Relaxed structures: NbWS2Se2

In NbWS2Se2, every W atom was replaced by Mo, Sn or Re. Each began in the structure of NbWS2Se2, and the atoms and the lattice relaxed within its symmetry.

NbSnS2Se2 (P3m1), unstable to distortion according to a learned potential, relaxed in PBE+D3(BJ) (VASP):
{"group": "P3m1", "cell": {"a": 3.508, "c": 12.0}, "sites": [["Nb", "1a", 0, 0, 0.7379], ["S", "1a", 0, 0, 0.3955], ["S", "1c", "2/3", "1/3", 0.6172], ["Se", "1a", 0, 0, 0.1098], ["Se", "1c", "2/3", "1/3", 0.878], ["Sn", "1c", "2/3", "1/3", 0.2617]]}
